Relaxed structures: GeTiO3

Sheets with different numbers of (0001) layers were taken from layered GeTiO3, stacked as in the bulk. Each sheet stands free in vacuum, and its atoms and in-plane lattice relaxed.

GeTiO3 (R-3), relaxed in rev-vdW-DF2 (VASP):
{"group": "R-3", "cell": {"a": 5.011, "c": 19.607}, "sites": [["Ge", "6c", 0, 0, 0.3953], ["O", "18f", 0.0018, 0.3426, 0.5545], ["Ti", "6c", 0, 0, 0.1721]]}
